Relaxed structures: InGaPAs

One point defect at a time was put into InGaPAs: P vacancy (site 1 of 3); As-on-In antisite (next to 3 As and 1 P). The perfect cell has 24 atoms. Its lattice was held, and the atoms relaxed.

InGaPAs (P1), relaxed in PBE (VASP):
24
Lattice="0 8.2638 0 2.3718 -4.1319 -6.7679 -10.7256 2.0659 -0.0186" pbc="T T T"
As -4.031 -0.002 -6.613
As -4.031 4.13 -6.613
In -1.579 -0.001 -5.625
In -1.579 4.131 -5.625
P -8.042 0 -5.496
P -8.042 4.132 -5.496
In -5.65 0.002 -4.542
In -5.65 4.134 -4.542
P -1.267 2.065 -4.139
P -1.267 6.197 -4.139
In -9.547 4.132 -3.367
In -9.547 8.264 -3.367
As -5.141 2.068 -2.996
As -5.141 6.2 -2.996
Ga -2.741 2.067 -2.262
Ga -2.741 6.199 -2.262
P -9.086 2.065 -1.89
P -9.086 6.197 -1.89
Ga -6.804 2.064 -1.163
Ga -6.804 6.196 -1.163
As -2.263 0 -0.921
As -2.263 4.132 -0.921
Ga -10.654 2.067 -0.041
Ga -10.654 6.198 -0.041

A neutral P vacancy (site 1 of 3) in InGaPAs (P1), 24-atom cell, relaxed in PBE (VASP):
23
Lattice="0 8.2638 0 2.3718 -4.1319 -6.7679 -10.7256 2.0659 -0.0186" pbc="T T T"
As -3.992 4.096 -6.607
As -3.878 0.047 -6.545
P -8.045 4.127 -5.594
P -8.029 0.003 -5.517
In -1.384 0.256 -5.39
In -1.505 3.895 -5.44
In -5.628 -0.02 -4.581
In -5.668 4.162 -4.573
P -1.241 6.194 -4.189
In 0.897 2.012 -3.622
In -9.532 8.259 -3.348
As -5.192 2.074 -3.019
As -5.148 6.2 -3.002
Ga -2.726 6.208 -2.336
P -9.093 2.138 -1.961
P -9.111 6.094 -2.008
Ga -2.99 2.081 -1.925
Ga -6.834 6.158 -1.173
Ga -6.783 2.106 -1.107
As -2.27 -0.03 -0.898
As -2.247 4.185 -0.899
Ga -10.618 2.088 -0.103
Ga -10.598 6.173 -0.118

A neutral As-on-In antisite (next to 3 As and 1 P) in InGaPAs (P1), 24-atom cell, relaxed in PBE (VASP):
24
Lattice="0 8.2638 0 2.3718 -4.1319 -6.7679 -10.7256 2.0659 -0.0186" pbc="T T T"
As -4.071 -0.001 -6.608
As -4.027 4.133 -6.604
In -1.6 -0.003 -5.62
In -1.571 4.136 -5.619
P -7.989 0.014 -5.51
P -8.046 4.14 -5.504
In -5.663 4.131 -4.55
As -5.648 -0.016 -4.521
P -1.275 2.064 -4.143
P -1.254 6.201 -4.139
In -9.518 0.007 -3.388
In 1.174 2.07 -3.361
As -5.156 2.048 -2.996
As -5.136 6.193 -2.975
Ga -2.736 2.055 -2.26
Ga -2.717 6.195 -2.246
P -9.093 2.069 -1.907
P -9.092 6.205 -1.909
Ga -6.83 2.047 -1.158
Ga -6.83 6.218 -1.155
As -2.253 0.003 -0.91
As -2.268 4.118 -0.913
Ga -10.647 6.209 -0.05
Ga -10.636 2.071 -0.045
